Computed properties of Ba2Pb2Ta3NbO12 (I4mm)

This crystal was modelled from BaPbTa2O6 (P4/mmm; itself made from BaTiO3 by substitution) by replacing 25% of the Ta by Nb in an ordered pattern.

How was it computed?
Structure relaxed by r2SCAN in the program VASP. Relaxed separately: the machine-learned potential MACE-MPA-0.

Computing times, on virtual CPUs of a shared Intel Xeon server
Method | k-points | One run
r2SCAN (VASP) | 6×6×6 | not given
r2SCAN (GPAW) | 6×6×6 | 26 min on 8 CPUs
MACE-MPA-0 | n/a | 1 s on 1 CPU
PBEsol+DMFT (w2dynamics) | 6×6×6 | not given
One run is the wall time to compute the 20-atom cell from scratch, at fixed geometry with those k-points, plus any analysis of its bands, orbitals and charges, which differs between methods. DMFT's k-points and times are for primitive cells, which can have fewer atoms, and one run covers its bands and all the iterations of its loop.

The density of states is a broadened average over interpolated bands, and can be 20% or more from the value at the Fermi level itself.

What does the calculation predict?
Method | Formation energy (eV/atom) | Volume per atom (Å³) | Bulk modulus (GPa) | Density of states within 0.4 eV of E_F (states/eV per atom)
r2SCAN | −2.709 | 13.58 | n/a | 0.32
MACE-MPA-0 | −2.590 | 14.04 | 167 | n/a

It has no band gap in r2SCAN, and the states at the Fermi level are mainly Ta d and Nb d. Dynamical mean-field theory (PBEsol+DMFT in w2dynamics; U = 3.1 eV and J = 0.48 eV on Nb d; a static U of 8 eV on O p) describes the paramagnet at 600 K. Such results depend on U and J, and some true Mott insulators stay metals. The paramagnet is a Fermi liquid. It has a mass enhancement of 1.3 and no large unscreened d moment.

What is known of its stability?
At 0 K, MACE-MPA-0 finds no imaginary vibration in a supercell of 80 atoms. Its r2SCAN energy of mixing from BaPbTa2O6 and BaPbNb2O6 in the P4/mmm structure is −6 meV/atom.

Where are the atoms?
The crystal is tetragonal (I4mm). Its primitive cell in extended XYZ format, in Å:
20
Lattice="-4.075 4.075 0 -4.075 -4.075 0 4.075 0 8.1778" pbc="T T T"
O 0 0 0.015
O -4.075 0 0.038
O 2.059 0 6.154
O -2.059 0 6.154
O 0 2.059 6.154
O 0 -2.059 6.154
O 0 0 4.056
O -4.075 0 4.083
O -6.112 0 2.044
O -2.038 0 2.044
O -4.075 -2.037 2.044
O -4.075 2.037 2.044
Ba -2.038 -2.038 4.1
Ba -2.038 2.038 4.1
Nb 0 0 6.144
Ta -4.075 0 6.147
Ta 0 0 2.047
Ta -4.075 0 2.027
Pb -2.038 2.038 8.115
Pb -2.038 -2.038 8.115